Relaxed structures: Ba3SiO5

In Ba3SiO5, a fraction x of the Si atoms was replaced by Sn. Every composition used one cell of 18 atoms with 2 of these sites, and the atoms and the lattice relaxed.

Ba6SnSiO10 (I-42m), relaxed in PBEsol:
{"group": "I-42m", "cell": {"a": 7.23, "c": 11.803}, "sites": [["Ba", "4c", 0, 0.5, 0], ["Ba", "8i", 0.1794, 0.1794, 0.7506], ["O", "4d", 0, 0.5, 0.25], ["O", "8i", 0.1292, 0.1292, 0.0854], ["O", "8i", 0.148, 0.148, 0.3976], ["Si", "2a", 0, 0, 0], ["Sn", "2b", 0, 0, 0.5]]}
